Computed properties of InGa3Al2N4P2 (C2)

InGa3Al2N4P2 was built from Ga2AlN2As (Imm2; itself made from GaN by substitution) by replacing As by P, then replacing 25% of the Ga by In in an ordered pattern.

How was it computed?
We optimised the atoms and lattice with plane-wave r2SCAN in VASP, keeping the symmetry. We then ran the hybrid HSE06 (VASP) on the result. For comparison we relaxed it with PBEsol (VASP).

Computing times, on virtual CPUs of a shared Intel Xeon server
Method | k-points | One run
r2SCAN (VASP) | 6×7×7 | 3.7 min on 12 CPUs
PBEsol (VASP) | 6×7×7 | 4.3 min on 2 CPUs
mBEEF (VASP) | 6×7×7 | 5.3 min on 6 CPUs
HSE06 (VASP) | 6×6×6 | 38 min on 16 CPUs
One run is the wall time to compute the 12-atom cell from scratch, at fixed geometry with those k-points, plus any analysis of its bands, orbitals and charges, which differs between methods. HSE06 (VASP) takes its exact exchange from every second k-point along each axis.

The formation energy's elemental references include orthorhombic P.

What does the calculation predict?
Method | Band gap (eV) | Formation energy (eV/atom) | Volume per atom (Å³)
r2SCAN | 0.15 | −0.529 | 14.53
HSE06 | 0.63 | n/a | n/a
PBEsol | 0.00 | −0.437 | 14.47

What is known of its stability?
At 0 K, the machine-learned potential SevenNet-l3i5 finds no imaginary vibration in a supercell of 48 atoms. Its r2SCAN energy of mixing from Ga2AlN2P and In2AlN2P in the Imm2 structure is +8 meV/atom.

Where are the atoms?
The crystal is monoclinic (C2). Its primitive cell in extended XYZ format, in Å:
12
Lattice="-3.4575 3.4831 0 -3.4574 -3.483 0 1.7287 1.7415 7.2389" pbc="T T T"
N -3.346 1.737 6.126
N -0.111 1.746 6.126
N -3.454 1.632 1.181
N -3.46 -1.632 1.181
Al -1.729 1.742 2.127
Al -1.729 -1.741 2.104
In 0 0 0.008
Ga -3.457 0 0.017
Ga 0 0 5.077
Ga -3.457 0 5.048
P -5.206 0.017 3.6
P -1.709 -0.017 3.6

Al has 2 N at 1.97 and 2 P at 2.28 to 2.29 Å; In has 4 N at 2.15 to 2.19 Å.